Crystal record: SnCd2SeTe2 (P-3m1)

This crystal was built from SnGe2SeTe2 (P-3m1; itself made from Ge3SeTe2 by substitution) by replacing Ge by Cd.

How was it computed?
VASP relaxed the cell in r2SCAN, with PBE PAW potentials (Se, Cd, Sn_d, Te), a 500 eV cutoff, Gaussian smearing of 0.1 eV. A copy was also relaxed with PBEsol (GPAW), the machine-learned potential PET-OMat-S and LDA (VASP).

Computing times, on virtual CPUs of a shared AMD EPYC server
Method | k-points | One run
r2SCAN (VASP) | 11×11×4 | not given
r2SCAN (GPAW) | 11×11×4 | 3.2 min on 6 CPUs
PBEsol (GPAW) | 11×11×4 | 2.5 min on 2 CPUs
LDA (VASP) | 11×11×4 | not given
TPSS (VASP) | 11×11×4 | not given
HSE06 (VASP) | 6×6×2 | not given
PET-OMat-S | n/a | under 1 s on 1 CPU
One run is the wall time to compute the 6-atom cell from scratch, at fixed geometry with those k-points, plus any analysis of its bands, orbitals and charges, which differs between methods.

A machine-learned potential finds that this structure, once disturbed, distorts and gains at least 89 meV per atom. The density of states is a broadened average over interpolated bands, and can be 20% or more from the value at the Fermi level itself.

Where are the atoms?
The crystal is trigonal (P-3m1). Its primitive cell in extended XYZ format, in Å:
6
Lattice="4.2797 0 0 -2.1399 3.7064 0 0 0 10.4559" pbc="T T T"
Cd 0 2.471 1.546
Cd 2.14 1.235 8.91
Se 0 0 0
Sn 0 0 5.228
Te 0 2.471 7.14
Te 2.14 1.235 3.316

What does the calculation predict?
Property | Method and value
Formation energy (eV/atom) | r2SCAN gives −0.418, PBEsol gives −0.330, PET-OMat-S gives −0.340, LDA gives −0.325
Volume per atom (Å³) | r2SCAN gives 27.64, PBEsol gives 26.36, PET-OMat-S gives 28.27, LDA gives 25.91
Bulk modulus (GPa) | PET-OMat-S gives 46
Density of states at E_F (states/eV per atom) | r2SCAN gives 0.15, PBEsol gives 0.17, LDA gives 0.18

It has no band gap in r2SCAN.

What is known of its stability?
At 0 K, PET-OMat-S finds a vibration that is very soft or unstable.